Relaxed structures: AuGa2

Hydrostatic pressure was applied to AuGa2. The atoms and the lattice relaxed at each pressure.

AuGa2 (Fm-3m), at 2.5 GPa, relaxed in PBEsol (our DFT code):
{"group": "Fm-3m", "cell": {"a": 6.032}, "sites": [["Au", "4a", 0, 0, 0], ["Ga", "8c", 0.25, 0.25, 0.25]]}

AuGa2 (Fm-3m), at 2.5 GPa, relaxed in WC (GPAW):
{"group": "Fm-3m", "cell": {"a": 6.059}, "sites": [["Au", "4a", 0, 0, 0], ["Ga", "8c", 0.25, 0.25, 0.25]]}

AuGa2 (Fm-3m), at 2.5 GPa, relaxed in r2SCAN (our DFT code):
{"group": "Fm-3m", "cell": {"a": 6.046}, "sites": [["Au", "4a", 0, 0, 0], ["Ga", "8c", 0.25, 0.25, 0.25]]}

AuGa2 (Fm-3m), at 2.5 GPa, relaxed in PBE+D3 (CP2K):
{"group": "Fm-3m", "cell": {"a": 6.053}, "sites": [["Au", "4a", 0, 0, 0], ["Ga", "8c", 0.25, 0.25, 0.25]]}

AuGa2 (Fm-3m), at 5 GPa, relaxed in PBEsol (our DFT code):
{"group": "Fm-3m", "cell": {"a": 5.985}, "sites": [["Au", "4a", 0, 0, 0], ["Ga", "8c", 0.25, 0.25, 0.25]]}

AuGa2 (Fm-3m), at 5 GPa, relaxed in WC (GPAW):
{"group": "Fm-3m", "cell": {"a": 6.013}, "sites": [["Au", "4a", 0, 0, 0], ["Ga", "8c", 0.25, 0.25, 0.25]]}

AuGa2 (Fm-3m), at 5 GPa, relaxed in r2SCAN (our DFT code):
{"group": "Fm-3m", "cell": {"a": 5.998}, "sites": [["Au", "4a", 0, 0, 0], ["Ga", "8c", 0.25, 0.25, 0.25]]}

AuGa2 (Fm-3m), at 5 GPa, relaxed in PBE+D3 (CP2K):
{"group": "Fm-3m", "cell": {"a": 6.004}, "sites": [["Au", "4a", 0, 0, 0], ["Ga", "8c", 0.25, 0.25, 0.25]]}

AuGa2 (Fm-3m), at 10 GPa, relaxed in PBEsol (our DFT code):
{"group": "Fm-3m", "cell": {"a": 5.908}, "sites": [["Au", "4a", 0, 0, 0], ["Ga", "8c", 0.25, 0.25, 0.25]]}

AuGa2 (Fm-3m), at 10 GPa, relaxed in WC (GPAW):
{"group": "Fm-3m", "cell": {"a": 5.934}, "sites": [["Au", "4a", 0, 0, 0], ["Ga", "8c", 0.25, 0.25, 0.25]]}

AuGa2 (Fm-3m), at 10 GPa, relaxed in r2SCAN (our DFT code):
{"group": "Fm-3m", "cell": {"a": 5.92}, "sites": [["Au", "4a", 0, 0, 0], ["Ga", "8c", 0.25, 0.25, 0.25]]}

AuGa2 (Fm-3m), at 10 GPa, relaxed in PBE+D3 (CP2K):
{"group": "Fm-3m", "cell": {"a": 5.924}, "sites": [["Au", "4a", 0, 0, 0], ["Ga", "8c", 0.25, 0.25, 0.25]]}
